Monoclinic Ca3HgCu2O6 from first principles

This crystal was derived from Ca3CdCu2O6 (P2/m; itself made from CaCuO2 by substitution) by replacing Cd by Hg.

The DFT code relaxed the cell in PBE, with the DFT code's soft PAW datasets, plane waves to 420 eV, Gaussian smearing of 0.1 eV. A copy was also relaxed with the machine-learned potential SevenNet-0 and r2SCAN.

Computing times, on virtual CPUs of a shared Intel Xeon (Granite Rapids) server
Method | k-points | One run
PBE | 6×8×4 | 49 s on 1 CPU
r2SCAN | 6×8×4 | 88 s on 1 CPU
SevenNet-0 | n/a | under 1 s on 1 CPU
One run is the wall time to compute the 12-atom cell from scratch, at fixed geometry with those k-points, plus any analysis of its bands, orbitals and charges, which differs between methods.

A machine-learned potential finds that this structure, once disturbed, distorts and gains at least 23 meV per atom. The density of states is a broadened average over interpolated bands, and can be 20% or more from the value at the Fermi level itself.

Method | Formation energy (eV/atom) | Volume per atom (Å³) | Bulk modulus (GPa) | Density of states within 0.4 eV of E_F (states/eV per atom)
PBE | −1.608 | 13.16 | n/a | 0.14
SevenNet-0 | −1.661 | 13.10 | 104 | n/a
r2SCAN | −1.819 | 12.68 | n/a | 0.13

It has no band gap in PBE, and the states at the Fermi level are mainly Cu d and O p.

At 0 K, SevenNet-0 finds it unstable, with imaginary vibration at the zone centre (down to 107i cm⁻¹).

data_Ca3HgCu2O6
_symmetry_space_group_name_H-M 'P2/m'
_symmetry_Int_Tables_number 10
_cell_length_a 5.114
_cell_length_b 4.058
_cell_length_c 7.641
_cell_angle_alpha 90
_cell_angle_beta 95.13
_cell_angle_gamma 90
loop_
_atom_site_label
_atom_site_fract_x
_atom_site_fract_y
_atom_site_fract_z
O1 0 0.5 0
O2 0.3824 0 0.1839
O3 0.3149 0.5 0.6615
O4 0 0 0.5
Ca1 0.5 0.5 0
Ca2 0.1972 0.5 0.3529
Cu1 0.3074 0 0.664
Hg1 0 0 0